Crystal record: Ba5As2OTe (P4/mmm)

This crystal was modelled from Ba5Sb2OSe (P4/mmm) by replacing Se by Te, then replacing Sb by As.

The geometry is from HSE06 (VASP, 520 eV cutoff) under symmetry constraints. Values from r2SCAN (VASP) and the machine-learned potential MACE-MPA-0 follow a separate relaxation.

Computing times, on virtual CPUs of a shared AMD EPYC server
Method | k-points | One run
HSE06 (VASP) | 3×3×1 | 4.8 min on 2 CPUs
r2SCAN (VASP) | 5×5×2 | 5 min on 1 CPU
LAK (VASP) | 5×5×2 | 4.7 min on 4 CPUs
MN12-SX (VASP) | 3×3×1 | 4 min on 2 CPUs
MACE-MPA-0 | n/a | under 1 s on 1 CPU
One run is the wall time to compute the 9-atom cell from scratch, at fixed geometry with those k-points, plus any analysis of its bands, orbitals and charges, which differs between methods. Semilocal runs correct the energies, forces and stresses of HSE06 (VASP) for a coarse k-mesh, and a single run's time leaves them out.

A machine-learned potential finds that this structure, once disturbed, distorts and gains at least 16 meV per atom. Spin-orbit coupling is left out of the properties listed below, though the crystal holds Te. The HSE06 k-mesh is coarse, which can put its gap about 0.1 eV off.

The crystal is tetragonal (P4/mmm). Its primitive cell in POSCAR format:
Ba5As2OTe
1.0
5.0962 0 0
0 5.0962 0
0 0 12.4953
O Te As Ba
1 1 2 5
Direct
0.5 0.5 0.5
0.5 0.5 0
0 0 0.3049
0 0 0.6951
0 0 0
0 0.5 0.5
0.5 0 0.5
0.5 0.5 0.2655
0.5 0.5 0.7345

Property | Method and value
Band gap (eV) | HSE06 gives 1.13, r2SCAN gives 0.84
Formation energy (eV/atom) | HSE06 gives −1.702, r2SCAN gives −1.805, MACE-MPA-0 gives −1.529
Volume per atom (Å³) | HSE06 gives 36.06, r2SCAN gives 36.28, MACE-MPA-0 gives 36.87
Bulk modulus (GPa) | HSE06 gives 36, r2SCAN gives 37, MACE-MPA-0 gives 35
Harmonic-mean electron mass (m_e) | r2SCAN gives 0.327

In HSE06 the gap is direct; the valence edge is mainly As p; the conduction edge is mainly Ba d. PBEsol+D3(BJ) in the program GPAW disagrees on the band gap, giving 0.45 eV. PBEsol in the program VASP disagrees on the band gap, giving 0.45 eV.

At 0 K, PBEsol in the program VASP finds it unstable, with imaginary vibration at the zone centre (down to 50i cm⁻¹).